Relaxed structures: InPb

The outermost plane of In on both faces of a (010) film of InPb was replaced by Mg, Sn or Tl. The film has 12 atoms in its cell. They relaxed, at the in-plane lattice that an earlier step gave it.

A (010) film of InPb, about 10 Å thick ({110} on the underlying cubic axes), relaxed in PBEsol (GPAW):
12
Lattice="5.8211 0.0006 0 -1.9371 5.6031 0 0 0 21.5809" pbc="T T F"
Pb 3.882 1.401 6.645
In 0.002 4.202 6.86
In 0.971 1.401 8.126
Pb 2.913 4.203 8.162
Pb 3.882 1.401 9.939
In 0.002 4.202 10.072
In 0.971 1.401 11.509
Pb 2.913 4.203 11.642
Pb 3.882 1.401 13.419
In 0.002 4.202 13.455
In 0.971 1.401 14.721
Pb 2.913 4.203 14.936

A (010) film of InPb, about 10 Å thick ({110} on the underlying cubic axes), with Mg for the outermost In, relaxed in PBEsol (GPAW):
12
Lattice="5.8211 0.0006 0 -1.9371 5.6031 0 0 0 21.3647" pbc="T T F"
Pb 3.882 1.401 6.472
Mg 0.002 4.202 7.078
In 0.971 1.401 7.921
Pb 2.913 4.203 7.975
Pb 3.882 1.401 9.749
In 0.002 4.202 10.126
In 0.971 1.401 11.239
Pb 2.913 4.203 11.615
Pb 3.882 1.401 13.39
In 0.002 4.202 13.443
Mg 0.971 1.401 14.287
Pb 2.913 4.203 14.892

A (010) film of InPb, about 10 Å thick ({110} on the underlying cubic axes), with Sn for the outermost In, relaxed in PBEsol (GPAW):
12
Lattice="5.8211 0.0006 0 -1.9371 5.6031 0 0 0 21.3647" pbc="T T F"
Pb 3.882 1.401 6.564
Sn 0.002 4.202 6.965
In 0.971 1.401 8.023
Pb 2.913 4.203 8.051
Pb 3.882 1.401 9.881
In 0.002 4.202 10.039
In 0.971 1.401 11.326
Pb 2.913 4.203 11.484
Pb 3.882 1.401 13.314
In 0.002 4.202 13.342
Sn 0.971 1.401 14.4
Pb 2.913 4.203 14.801

A (010) film of InPb, about 10 Å thick ({110} on the underlying cubic axes), with Tl for the outermost In, relaxed in PBEsol (GPAW):
12
Lattice="5.8211 0.0006 0 -1.9371 5.6031 0 0 0 21.3647" pbc="T T F"
Tl 0.002 4.202 6.472
Pb 3.882 1.401 6.567
In 0.971 1.401 8.098
Pb 2.913 4.203 8.064
Pb 3.882 1.401 9.859
In 0.002 4.202 9.864
In 0.971 1.401 11.501
Pb 2.913 4.203 11.506
Pb 3.882 1.401 13.301
In 0.002 4.202 13.266
Pb 2.913 4.203 14.797
Tl 0.971 1.401 14.893
